Sb4Se3Te3 (C2/m)

The starting structure is that of Bi2Te3 (R-3m), with half of the Te replaced by Se and Bi replaced by Sb in one ordered arrangement.

We optimised the atoms and lattice with plane-wave PBE in our DFT code, keeping the symmetry. For comparison we relaxed it with the machine-learned potential PET-OMAD-S.

Computing times, on virtual CPUs of a shared Intel Xeon (Granite Rapids) server
Method | k-points | One run
PBE (our DFT code) | 4×4×4 | 51 s on 2 CPUs
r2SCAN+D3(BJ) (our DFT code) | 4×4×4 | 74 s on 1 CPU
HSE06+D4 (our DFT code) | 2×2×2 | 7.5 min on 1 CPU
PET-OMAD-S | n/a | under 1 s on 1 CPU
One run is the wall time to compute the 10-atom cell from scratch, at fixed geometry with those k-points, plus any analysis of its bands, orbitals and charges, which differs between methods.

data_Sb4Se3Te3
_symmetry_space_group_name_H-M 'C2/m'
_symmetry_Int_Tables_number 12
_cell_length_a 21.112
_cell_length_b 4.212
_cell_length_c 7.23
_cell_angle_alpha 90
_cell_angle_beta 95.59
_cell_angle_gamma 90
loop_
_atom_site_label
_atom_site_fract_x
_atom_site_fract_y
_atom_site_fract_z
Se1 0.1602 0 0.3729
Se2 0 0 0
Sb1 0.0962 0 0.6913
Sb2 0.5895 0 0.1853
Te1 0.3194 0 0.1196
Te2 0 0.5 0.5

Property | PBE | PET-OMAD-S
Formation energy (eV/atom) | −0.181 | −0.176
Volume per atom (Å³) | 31.99 | 29.25
Bulk modulus (GPa) | n/a | 32
Highest TO phonon at Γ (cm⁻¹) | n/a | 180

It has no band gap in PBE.

At 0 K, PBE in the program VASP finds no imaginary vibration at the zone centre, though PET-OMAD-S finds a vibration that is very soft or unstable.